Relaxed structures: Ag4Cu3

Films of Ag4Cu3 were cut with (001) or (101) faces. Each has the bulk's composition, and bare surfaces. The in-plane lattice was held at the bulk's, and all atoms relaxed.

Ag4Cu3 (I4/mmm), relaxed in r2SCAN (VASP):
{"group": "I4/mmm", "cell": {"a": 2.858, "c": 25.419}, "sites": [["Ag", "4e", 0, 0, 0.1257], ["Ag", "4e", 0, 0, 0.2913], ["Cu", "2a", 0, 0, 0], ["Cu", "4e", 0, 0, 0.4445]]}

Ag4Cu3 (I4/mmm), relaxed in PBEsol (VASP):
{"group": "I4/mmm", "cell": {"a": 2.826, "c": 25.233}, "sites": [["Ag", "4e", 0, 0, 0.1269], ["Ag", "4e", 0, 0, 0.291], ["Cu", "2a", 0, 0, 0], ["Cu", "4e", 0, 0, 0.4434]]}

The (001) surface of Ag4Cu3 (I4/mmm), 12.6 Å film, relaxed in r2SCAN (VASP):
7
Lattice="2.8577 0 0 0 2.8577 0 0 0 23.5494" pbc="T T F"
Ag 0 0 6.509
Ag 1.429 1.429 8.574
Cu 0 0 10.365
Cu 1.429 1.429 11.775
Cu 0 0 13.185
Ag 1.429 1.429 14.975
Ag 0 0 17.041

The (001) surface of Ag4Cu3 (I4/mmm), 12.6 Å film, relaxed in PBEsol (VASP):
7
Lattice="2.8262 0 0 0 2.8262 0 0 0 23.5494" pbc="T T F"
Ag 0 0 6.537
Ag 1.413 1.413 8.57
Cu 0 0 10.351
Cu 1.413 1.413 11.775
Cu 0 0 13.199
Ag 1.413 1.413 14.979
Ag 0 0 17.012

The (101) surface of Ag4Cu3 (I4/mmm), 8.4 Å film, relaxed in r2SCAN (VASP):
21
Lattice="2.8577 0 0 -1.4288 12.7887 0 0 0 21.1071" pbc="T T F"
Cu 1.429 1.067 6.851
Ag 1.429 5.2 6.873
Ag 1.429 9.467 7.413
Ag 0 2.976 7.937
Cu 1.429 12.209 7.915
Ag 0 7.163 8.367
Cu 0 10.72 9.217
Cu 1.429 0.988 9.299
Ag 1.429 4.931 9.658
Ag 1.429 8.77 10.308
Cu 1.429 12.155 10.554
Ag 0 2.751 10.799
Ag 0 6.59 11.449
Cu 0 10.534 11.808
Cu 1.429 0.801 11.89
Ag 1.429 4.359 12.74
Ag 1.429 8.546 13.17
Cu 1.429 12.101 13.192
Ag 0 2.055 13.694
Ag 0 6.321 14.234
Cu 0 10.455 14.256

The (101) surface of Ag4Cu3 (I4/mmm), 8.4 Å film, relaxed in PBEsol (VASP):
21
Lattice="2.8262 0 0 -1.4131 12.6953 0 0 0 21.1071" pbc="T T F"
Cu 1.413 1.093 6.873
Ag 1.413 5.171 6.898
Ag 1.413 9.368 7.435
Cu 1.413 12.121 7.924
Ag 0 2.983 7.971
Ag 0 7.097 8.384
Cu 0 10.619 9.22
Cu 1.413 1.008 9.308
Ag 1.413 4.907 9.659
Ag 1.413 8.677 10.301
Cu 1.413 12.066 10.554
Ag 0 2.761 10.806
Ag 0 6.53 11.448
Cu 0 10.429 11.799
Cu 1.413 0.818 11.887
Ag 1.413 4.34 12.723
Ag 1.413 8.454 13.136
Cu 1.413 12.012 13.183
Ag 0 2.069 13.672
Ag 0 6.266 14.209
Cu 0 10.344 14.234
